Computed properties of NbFe6Si6 (P6/mmm)

NbFe6Si6 was built from NbFe6Ge6 (P6/mmm) by replacing Ge by Si.

The geometry is from PBEsol (VASP, 500 eV cutoff) under symmetry constraints. Values from the machine-learned potential SevenNet-0 follow a separate relaxation.

Computing times, on virtual CPUs of a shared server
Method | k-points | One run
PBEsol (VASP) | 8×8×4 | 3.2 min on 8 CPUs
SevenNet-0 | n/a | under 1 s on 1 CPU
One run is the wall time to compute the 13-atom cell from scratch, at fixed geometry with those k-points, plus any analysis of its bands, orbitals and charges, which differs between methods.

The density of states is a broadened average over interpolated bands, and can be 20% or more from the value at the Fermi level itself. Bulk NbFe6Si6 was computed with parallel spins. At its relaxed geometry under PBEsol, one antiparallel start ends about 90 meV per magnetic atom higher, and no other order was tried.

The crystal is hexagonal, P6/mmm (No. 191), with a = 4.796 Å, c = 7.648 Å. Its sites are Fe 6i (0, 1/2, 0.250); Si 2e (0, 0, 0.342), 2d (1/3, 2/3, 1/2), 2c (1/3, 2/3, 0); Nb 1a (0, 0, 0).

Property | PBEsol | SevenNet-0
Formation energy (eV/atom) | −0.547 | −0.491
Spin moment per atom (μB) | 0.54 | n/a
Volume per atom (Å³) | 11.72 | 11.83
Bulk modulus (GPa) | n/a | 199
Density of states within 0.4 eV of E_F (states/eV per atom) | 0.87 | n/a

It has no band gap in PBEsol, and the states at the Fermi level are mainly Fe d.

At 0 K, SevenNet-0 finds no imaginary vibration in a supercell of 52 atoms.